Relaxed structures: Ge4Si

Films of Ge4Si with (100) faces were cut to different thicknesses. Hydrogen caps every broken bond. Indices refer to the conventional cell of the ordered crystal (C2/m). On the cubic axes of the simpler crystal in which Si and Ge aren't told apart, (100) is of the type {211}. The in-plane lattice was held at the bulk's, and all atoms relaxed.

The (100) surface of Ge4Si (C2/m), 5.7 Å film, hydrogen-capped, relaxed in PBEsol (GPAW):
18
Lattice="9.7526 0 0 0 3.9898 0 0 0 20.4405" pbc="T T F"
H 7.932 1.995 6.555
H 1.71 0.766 7.137
H 1.71 3.224 7.137
H 4.825 0 7.652
Ge 1.187 1.995 7.922
Ge 8.505 1.995 8.011
Ge 5.34 0 9.13
Si 7.737 0 9.118
Ge 2.034 1.995 10.199
Ge 4.48 1.995 10.241
Ge 1.175 0 11.31
Si 8.53 0 11.322
Ge 7.762 1.995 12.429
Ge 5.327 1.995 12.519
H 1.689 0 12.789
H 4.804 0.766 13.303
H 4.804 3.224 13.303
H 8.335 1.995 13.886

The (100) surface of Ge4Si (C2/m), 11.5 Å film, hydrogen-capped, relaxed in PBEsol (GPAW):
28
Lattice="9.7526 0 0 0 3.9898 0 0 0 26.1807" pbc="T T F"
H 7.921 1.995 6.577
H 1.713 0.764 7.161
H 1.713 3.226 7.161
H 4.86 0 7.615
Ge 1.182 1.995 7.939
Ge 8.502 1.995 8.031
Ge 5.338 0 9.107
Si 7.736 0 9.14
Ge 2.026 1.995 10.225
Ge 4.475 1.995 10.216
Ge 1.183 0 11.376
Si 8.527 0 11.353
Ge 5.301 1.995 12.516
Ge 7.761 1.995 12.487
Ge 2.01 0 13.694
Ge 4.471 0 13.665
Si 1.245 1.995 14.828
Ge 8.588 1.995 14.804
Ge 5.296 0 15.964
Ge 7.746 0 15.955
Si 2.036 1.995 17.041
Ge 4.433 1.995 17.073
Ge 1.27 0 18.15
Ge 8.59 0 18.242
H 4.912 1.995 18.565
H 8.059 1.231 19.02
H 8.059 2.758 19.02
H 1.85 0 19.603

The (100) surface of Ge4Si (C2/m), 17.2 Å film, hydrogen-capped, relaxed in PBEsol (GPAW):
38
Lattice="9.7526 0 0 0 3.9898 0 0 0 31.9208" pbc="T T F"
H 7.939 1.995 6.569
H 1.726 0.763 7.175
H 1.726 3.227 7.175
H 4.859 0 7.618
Ge 1.19 1.995 7.95
Ge 8.509 1.995 8.027
Ge 5.341 0 9.109
Si 7.74 0 9.133
Ge 2.03 1.995 10.238
Ge 4.48 1.995 10.22
Si 8.529 0 11.346
Ge 1.186 0 11.388
Ge 5.304 1.995 12.521
Ge 7.764 1.995 12.48
Ge 2.009 0 13.711
Ge 4.469 0 13.669
Si 1.245 1.995 14.849
Ge 8.589 1.995 14.799
Ge 7.741 0 15.945
Ge 5.287 0 15.976
Si 2.031 1.995 17.072
Ge 4.44 1.995 17.122
Ge 1.267 0 18.21
Ge 8.56 0 18.252
Ge 5.264 1.995 19.441
Ge 7.725 1.995 19.4
Ge 2.09 0 20.533
Si 4.499 0 20.575
Ge 1.246 1.995 21.683
Ge 8.548 1.995 21.7
Si 5.289 0 22.787
Ge 7.687 0 22.812
Ge 4.519 1.995 23.894
Ge 2.086 1.995 23.971
H 8.17 0 24.303
H 1.55 0.763 24.746
H 1.55 3.227 24.746
H 5.09 1.995 25.352
